Relaxed structures: Bi

Biaxial strain was applied to pure Bi in the (100) plane. Positive strain is tensile. The atoms and the rest of the lattice relaxed, so that the only stress is the imposed one.

Bi (Cmce), -0.5% biaxial strain in the (100) plane, relaxed in PBEsol (VASP):
{"group": "Cmce", "cell": {"a": 11.407, "b": 6.63, "c": 6.5}, "sites": [["Bi", "8d", 0.2065, 0, 0], ["Bi", "8f", 0, 0.183, 0.3343]]}

Bi (Cmce), +0.5% biaxial strain in the (100) plane, relaxed in PBEsol (VASP):
{"group": "Cmce", "cell": {"a": 11.274, "b": 6.697, "c": 6.565}, "sites": [["Bi", "8d", 0.2066, 0, 0], ["Bi", "8f", 0, 0.1821, 0.3357]]}

Bi (Cmce), +1% biaxial strain in the (100) plane, relaxed in PBEsol (VASP):
{"group": "Cmce", "cell": {"a": 11.2, "b": 6.73, "c": 6.598}, "sites": [["Bi", "8d", 0.2068, 0, 0], ["Bi", "8f", 0, 0.181, 0.3358]]}

Bi (Cmce), +1% biaxial strain in the (100) plane, other dimensions held, relaxed in PBEsol (VASP):
{"group": "Cmce", "cell": {"a": 11.343, "b": 6.73, "c": 6.598}, "sites": [["Bi", "8d", 0.2054, 0, 0], ["Bi", "8f", 0, 0.1833, 0.3379]]}
